Relaxed structures: Pd2Al3

The amount of Pb in Pd2Al3 was varied, by putting it in place of one Pd atom in cells of 70, 45 and 30 atoms. In each cell the atoms and the lattice relaxed.

Pd2Al3 (P-3m1), relaxed in LDA (VASP):
{"group": "P-3m1", "cell": {"a": 4.18, "c": 5.112}, "sites": [["Al", "1a", 0, 0, 0], ["Al", "2d", "1/3", "2/3", 0.6454], ["Pd", "2d", "1/3", "2/3", 0.1557]]}

Pb substituting for Pd in Pd2Al3 (P-3m1), 3.57% Pb, relaxed in r2SCAN (our DFT code):
{"group": "P3", "cell": {"a": 11.205, "c": 10.381}, "sites": [["Al", "1a", 0, 0, 0.1766], ["Al", "1a", 0, 0, 0.6758], ["Al", "1b", "1/3", "2/3", 0.3473], ["Al", "1b", "1/3", "2/3", 0.8161], ["Al", "1c", "2/3", "1/3", 0.0028], ["Al", "1c", "2/3", "1/3", 0.5042], ["Al", "3d", 0.0411, 0.2343, 0.325], ["Al", "3d", 0.0457, 0.2345, 0.8222], ["Al", "3d", 0.0812, 0.4647, 0.9763], ["Al", "3d", 0.0938, 0.4752, 0.5023], ["Al", "3d", 0.1155, 0.7214, 0.1848], ["Al", "3d", 0.1416, 0.715, 0.6784], ["Al", "3d", 0.237, 0.1897, 0.9952], ["Al", "3d", 0.2378, 0.1903, 0.5005], ["Al", "3d", 0.428, 0.1425, 0.676], ["Al", "3d", 0.4281, 0.1426, 0.1763], ["Al", "3d", 0.4778, 0.3812, 0.8213], ["Al", "3d", 0.4822, 0.3819, 0.3247], ["Pb", "1b", "1/3", "2/3", 0.0931], ["Pd", "1a", 0, 0, 0.4219], ["Pd", "1a", 0, 0, 0.9198], ["Pd", "1b", "1/3", "2/3", 0.5833], ["Pd", "3d", 0.047, 0.2376, 0.0783], ["Pd", "3d", 0.0481, 0.2384, 0.5794], ["Pd", "3d", 0.1431, 0.7147, 0.4218], ["Pd", "3d", 0.1464, 0.7136, 0.9253], ["Pd", "3d", 0.429, 0.1439, 0.4219], ["Pd", "3d", 0.4296, 0.1493, 0.9191], ["Pd", "3d", 0.4752, 0.3807, 0.5789], ["Pd", "3d", 0.4765, 0.3816, 0.0784]]}

Pb substituting for Pd in Pd2Al3 (P-3m1), 3.57% Pb, relaxed in PBEsol (our DFT code):
{"group": "P3", "cell": {"a": 11.175, "c": 10.356}, "sites": [["Al", "1a", 0, 0, 0.3241], ["Al", "1a", 0, 0, 0.8232], ["Al", "1b", "1/3", "2/3", 0.1837], ["Al", "1b", "1/3", "2/3", 0.653], ["Al", "1c", "2/3", "1/3", 0.4953], ["Al", "1c", "2/3", "1/3", 0.9967], ["Al", "3d", 0.0408, 0.8066, 0.6753], ["Al", "3d", 0.0458, 0.8113, 0.1781], ["Al", "3d", 0.0816, 0.6166, 0.0237], ["Al", "3d", 0.0938, 0.6186, 0.4974], ["Al", "3d", 0.1156, 0.3942, 0.815], ["Al", "3d", 0.1415, 0.4264, 0.3212], ["Al", "3d", 0.2371, 0.0473, 0.005], ["Al", "3d", 0.2378, 0.0474, 0.4998], ["Al", "3d", 0.4279, 0.2855, 0.3237], ["Al", "3d", 0.428, 0.2852, 0.8235], ["Al", "3d", 0.4779, 0.0969, 0.179], ["Al", "3d", 0.4826, 0.1006, 0.6755], ["Pb", "1b", "1/3", "2/3", 0.9069], ["Pd", "1a", 0, 0, 0.0795], ["Pd", "1a", 0, 0, 0.5775], ["Pd", "1b", "1/3", "2/3", 0.417], ["Pd", "3d", 0.0467, 0.8091, 0.9224], ["Pd", "3d", 0.048, 0.8097, 0.4213], ["Pd", "3d", 0.1431, 0.4284, 0.5774], ["Pd", "3d", 0.146, 0.4322, 0.0741], ["Pd", "3d", 0.429, 0.285, 0.5774], ["Pd", "3d", 0.4297, 0.2802, 0.0804], ["Pd", "3d", 0.4752, 0.0945, 0.4218], ["Pd", "3d", 0.4767, 0.0948, 0.9222]]}

Pb substituting for Pd in Pd2Al3 (P-3m1), 3.57% Pb, relaxed in HISS (our DFT code):
{"group": "P3", "cell": {"a": 11.185, "c": 10.349}, "sites": [["Al", "1a", 0, 0, 0.0035], ["Al", "1a", 0, 0, 0.5049], ["Al", "1b", "1/3", "2/3", 0.1769], ["Al", "1b", "1/3", "2/3", 0.6759], ["Al", "1c", "2/3", "1/3", 0.3452], ["Al", "1c", "2/3", "1/3", 0.814], ["Al", "3d", 0.0476, 0.2389, 0.6765], ["Al", "3d", 0.0485, 0.2388, 0.1767], ["Al", "3d", 0.099, 0.4781, 0.8221], ["Al", "3d", 0.0991, 0.4734, 0.325], ["Al", "3d", 0.1428, 0.7139, 0.5001], ["Al", "3d", 0.1434, 0.7138, 0.9951], ["Al", "3d", 0.2328, 0.184, 0.3248], ["Al", "3d", 0.2364, 0.1888, 0.8213], ["Al", "3d", 0.4139, 0.1308, 0.9761], ["Al", "3d", 0.4269, 0.1417, 0.5023], ["Al", "3d", 0.449, 0.3879, 0.185], ["Al", "3d", 0.4748, 0.3817, 0.6786], ["Pb", "1c", "2/3", "1/3", 0.0901], ["Pd", "1b", "1/3", "2/3", 0.4231], ["Pd", "1b", "1/3", "2/3", 0.9207], ["Pd", "1c", "2/3", "1/3", 0.581], ["Pd", "3d", 0.0483, 0.2377, 0.4232], ["Pd", "3d", 0.0531, 0.2371, 0.9205], ["Pd", "3d", 0.0949, 0.4764, 0.5786], ["Pd", "3d", 0.0958, 0.4763, 0.0772], ["Pd", "3d", 0.2386, 0.1902, 0.0775], ["Pd", "3d", 0.2389, 0.1916, 0.5781], ["Pd", "3d", 0.4769, 0.3813, 0.4226], ["Pd", "3d", 0.4808, 0.38, 0.9269]]}

Pb substituting for Pd in Pd2Al3 (P-3m1), 3.57% Pb, relaxed in HSE06 (our DFT code):
{"group": "P3", "cell": {"a": 11.204, "c": 10.374}, "sites": [["Al", "1a", 0, 0, 0.3241], ["Al", "1a", 0, 0, 0.8231], ["Al", "1b", "1/3", "2/3", 0.1854], ["Al", "1b", "1/3", "2/3", 0.6539], ["Al", "1c", "2/3", "1/3", 0.4949], ["Al", "1c", "2/3", "1/3", 0.9966], ["Al", "3d", 0.0408, 0.8066, 0.6751], ["Al", "3d", 0.0457, 0.8115, 0.1781], ["Al", "3d", 0.0807, 0.6165, 0.0242], ["Al", "3d", 0.0936, 0.6185, 0.4976], ["Al", "3d", 0.1153, 0.3939, 0.8148], ["Al", "3d", 0.1414, 0.4264, 0.3212], ["Al", "3d", 0.2371, 0.0472, 0.0052], ["Al", "3d", 0.2378, 0.0472, 0.4999], ["Al", "3d", 0.4278, 0.2856, 0.3235], ["Al", "3d", 0.4279, 0.285, 0.8234], ["Al", "3d", 0.4778, 0.0969, 0.1789], ["Al", "3d", 0.4828, 0.1007, 0.6753], ["Pb", "1b", "1/3", "2/3", 0.9087], ["Pd", "1a", 0, 0, 0.0796], ["Pd", "1a", 0, 0, 0.5772], ["Pd", "1b", "1/3", "2/3", 0.4182], ["Pd", "3d", 0.047, 0.8095, 0.9225], ["Pd", "3d", 0.0481, 0.8097, 0.4212], ["Pd", "3d", 0.1434, 0.4288, 0.5775], ["Pd", "3d", 0.1472, 0.4337, 0.0734], ["Pd", "3d", 0.429, 0.285, 0.5772], ["Pd", "3d", 0.4296, 0.2801, 0.08], ["Pd", "3d", 0.4751, 0.0945, 0.4217], ["Pd", "3d", 0.4765, 0.0948, 0.9222]]}

Pb substituting for Pd in Pd2Al3 (P-3m1), 5.56% Pb, relaxed in r2SCAN (our DFT code):
{"group": "R3m", "cell": {"a": 12.778, "c": 15.524}, "sites": [["Al", "3a", 0, 0, 0.2366], ["Al", "3a", 0, 0, 0.5609], ["Al", "3a", 0, 0, 0.8806], ["Al", "9b", 0.0802, 0.5401, 0.6552], ["Al", "9b", 0.1105, 0.5552, 0.9931], ["Al", "9b", 0.111, 0.2221, 0.6598], ["Al", "9b", 0.2158, 0.4317, 0.7944], ["Al", "9b", 0.2207, 0.1104, 0.4467], ["Al", "9b", 0.2215, 0.443, 0.4419], ["Al", "18c", 0.0008, 0.3276, 0.5614], ["Pb", "3a", 0, 0, 0.051], ["Pd", "3a", 0, 0, 0.3942], ["Pd", "3a", 0, 0, 0.72], ["Pd", "9b", 0.1083, 0.2167, 0.8303], ["Pd", "9b", 0.1093, 0.2186, 0.1614], ["Pd", "9b", 0.1111, 0.5555, 0.1632], ["Pd", "18c", 0, 0.3332, 0.7251]]}

Pb substituting for Pd in Pd2Al3 (P-3m1), 5.56% Pb, relaxed in PBEsol (our DFT code):
{"group": "R3m", "cell": {"a": 12.744, "c": 15.486}, "sites": [["Al", "3a", 0, 0, 0.2276], ["Al", "3a", 0, 0, 0.5475], ["Al", "3a", 0, 0, 0.9033], ["Al", "9b", 0.0802, 0.5401, 0.3217], ["Al", "9b", 0.1104, 0.5552, 0.6596], ["Al", "9b", 0.111, 0.2221, 0.3264], ["Al", "9b", 0.2161, 0.4321, 0.4615], ["Al", "9b", 0.2207, 0.1104, 0.1133], ["Al", "9b", 0.2215, 0.443, 0.1082], ["Al", "18c", 0.0008, 0.3273, 0.2283], ["Pb", "3a", 0, 0, 0.7177], ["Pd", "3a", 0, 0, 0.0612], ["Pd", "3a", 0, 0, 0.3869], ["Pd", "9b", 0.1083, 0.2165, 0.4965], ["Pd", "9b", 0.1096, 0.2192, 0.8277], ["Pd", "9b", 0.111, 0.5555, 0.8293], ["Pd", "18c", 0.0001, 0.3337, 0.0589]]}

Pb substituting for Pd in Pd2Al3 (P-3m1), 5.56% Pb, relaxed in HISS (our DFT code):
{"group": "R3m", "cell": {"a": 12.758, "c": 15.465}, "sites": [["Al", "3a", 0, 0, 0.2376], ["Al", "3a", 0, 0, 0.5613], ["Al", "3a", 0, 0, 0.8819], ["Al", "9b", 0.0805, 0.5403, 0.6549], ["Al", "9b", 0.1104, 0.5552, 0.9928], ["Al", "9b", 0.1108, 0.2215, 0.6597], ["Al", "9b", 0.2154, 0.4308, 0.7945], ["Al", "9b", 0.2207, 0.1103, 0.4467], ["Al", "9b", 0.2213, 0.4426, 0.4418], ["Al", "18c", 0.0008, 0.3274, 0.5614], ["Pb", "3a", 0, 0, 0.0528], ["Pd", "3a", 0, 0, 0.3952], ["Pd", "3a", 0, 0, 0.7212], ["Pd", "9b", 0.1081, 0.2162, 0.8294], ["Pd", "9b", 0.1087, 0.2174, 0.16], ["Pd", "9b", 0.111, 0.5555, 0.1626], ["Pd", "18c", 0, 0.3332, 0.3924]]}

Pb substituting for Pd in Pd2Al3 (P-3m1), 5.56% Pb, relaxed in HSE06 (our DFT code):
{"group": "R3m", "cell": {"a": 12.78, "c": 15.503}, "sites": [["Al", "3a", 0, 0, 0.2374], ["Al", "3a", 0, 0, 0.5612], ["Al", "3a", 0, 0, 0.8813], ["Al", "9b", 0.0801, 0.54, 0.6549], ["Al", "9b", 0.1104, 0.5552, 0.9928], ["Al", "9b", 0.1108, 0.2216, 0.6597], ["Al", "9b", 0.2155, 0.4311, 0.7948], ["Al", "9b", 0.2207, 0.1103, 0.4467], ["Al", "9b", 0.2213, 0.4426, 0.4418], ["Al", "18c", 0.0007, 0.3271, 0.5615], ["Pb", "3a", 0, 0, 0.0521], ["Pd", "3a", 0, 0, 0.3949], ["Pd", "3a", 0, 0, 0.7207], ["Pd", "9b", 0.1081, 0.2162, 0.8296], ["Pd", "9b", 0.1089, 0.2178, 0.1604], ["Pd", "9b", 0.1111, 0.5555, 0.1627], ["Pd", "18c", 0.0001, 0.3333, 0.3922]]}

Pb substituting for Pd in Pd2Al3 (P-3m1), 8.33% Pb, relaxed in r2SCAN (our DFT code):
{"group": "P31m", "cell": {"a": 7.403, "c": 10.391}, "sites": [["Al", "1a", 0, 0, 0.3471], ["Al", "1a", 0, 0, 0.814], ["Al", "2b", "1/3", "2/3", 0.33], ["Al", "2b", "1/3", "2/3", 0.8217], ["Al", "3c", 0, 0.3349, 0.5037], ["Al", "3c", 0, 0.3519, 0.9727], ["Al", "3c", 0, 0.6168, 0.1826], ["Al", "3c", 0, 0.6655, 0.6769], ["Pb", "1a", 0, 0, 0.0935], ["Pd", "1a", 0, 0, 0.5818], ["Pd", "2b", "1/3", "2/3", 0.078], ["Pd", "2b", "1/3", "2/3", 0.5808], ["Pd", "3c", 0, 0.6667, 0.4222], ["Pd", "3c", 0, 0.6797, 0.9228]]}

Pb substituting for Pd in Pd2Al3 (P-3m1), 8.33% Pb, relaxed in PBEsol (our DFT code):
{"group": "P31m", "cell": {"a": 7.384, "c": 10.364}, "sites": [["Al", "1a", 0, 0, 0.3468], ["Al", "1a", 0, 0, 0.8141], ["Al", "2b", "1/3", "2/3", 0.3298], ["Al", "2b", "1/3", "2/3", 0.8212], ["Al", "3c", 0, 0.3346, 0.6772], ["Al", "3c", 0, 0.3833, 0.1827], ["Al", "3c", 0, 0.6486, 0.9722], ["Al", "3c", 0, 0.6652, 0.5039], ["Pb", "1a", 0, 0, 0.0935], ["Pd", "1a", 0, 0, 0.5814], ["Pd", "2b", "1/3", "2/3", 0.0768], ["Pd", "2b", "1/3", "2/3", 0.5801], ["Pd", "3c", 0, 0.3205, 0.9236], ["Pd", "3c", 0, 0.3334, 0.423]]}

Pb substituting for Pd in Pd2Al3 (P-3m1), 8.33% Pb, relaxed in LDA (VASP):
{"group": "P31m", "cell": {"a": 7.333, "c": 10.299}, "sites": [["Al", "1a", 0, 0, 0.1861], ["Al", "1a", 0, 0, 0.6537], ["Al", "2b", "1/3", "2/3", 0.1786], ["Al", "2b", "1/3", "2/3", 0.6703], ["Al", "3c", 0, 0.3345, 0.3229], ["Al", "3c", 0, 0.3826, 0.8174], ["Al", "3c", 0, 0.6486, 0.0272], ["Al", "3c", 0, 0.6652, 0.496], ["Pb", "1a", 0, 0, 0.9066], ["Pd", "1a", 0, 0, 0.4189], ["Pd", "2b", "1/3", "2/3", 0.4199], ["Pd", "2b", "1/3", "2/3", 0.923], ["Pd", "3c", 0, 0.3205, 0.0767], ["Pd", "3c", 0, 0.3334, 0.577]]}

Pb substituting for Pd in Pd2Al3 (P-3m1), 8.33% Pb, relaxed in HISS (our DFT code):
{"group": "P31m", "cell": {"a": 7.391, "c": 10.349}, "sites": [["Al", "1a", 0, 0, 0.1877], ["Al", "1a", 0, 0, 0.6549], ["Al", "2b", "1/3", "2/3", 0.1784], ["Al", "2b", "1/3", "2/3", 0.6698], ["Al", "3c", 0, 0.3344, 0.3226], ["Al", "3c", 0, 0.3818, 0.817], ["Al", "3c", 0, 0.6468, 0.0274], ["Al", "3c", 0, 0.6647, 0.4964], ["Pb", "1a", 0, 0, 0.9093], ["Pd", "1a", 0, 0, 0.4203], ["Pd", "2b", "1/3", "2/3", 0.4198], ["Pd", "2b", "1/3", "2/3", 0.9231], ["Pd", "3c", 0, 0.3187, 0.0751], ["Pd", "3c", 0, 0.3329, 0.5767]]}

Pb substituting for Pd in Pd2Al3 (P-3m1), 8.33% Pb, relaxed in HSE06 (our DFT code):
{"group": "P31m", "cell": {"a": 7.404, "c": 10.376}, "sites": [["Al", "1a", 0, 0, 0.346], ["Al", "1a", 0, 0, 0.8128], ["Al", "2b", "1/3", "2/3", 0.3302], ["Al", "2b", "1/3", "2/3", 0.8214], ["Al", "3c", 0, 0.3345, 0.6774], ["Al", "3c", 0, 0.3829, 0.183], ["Al", "3c", 0, 0.6472, 0.972], ["Al", "3c", 0, 0.6648, 0.5037], ["Pb", "1a", 0, 0, 0.0919], ["Pd", "1a", 0, 0, 0.5804], ["Pd", "2b", "1/3", "2/3", 0.0772], ["Pd", "2b", "1/3", "2/3", 0.5803], ["Pd", "3c", 0, 0.3191, 0.9243], ["Pd", "3c", 0, 0.333, 0.4231]]}
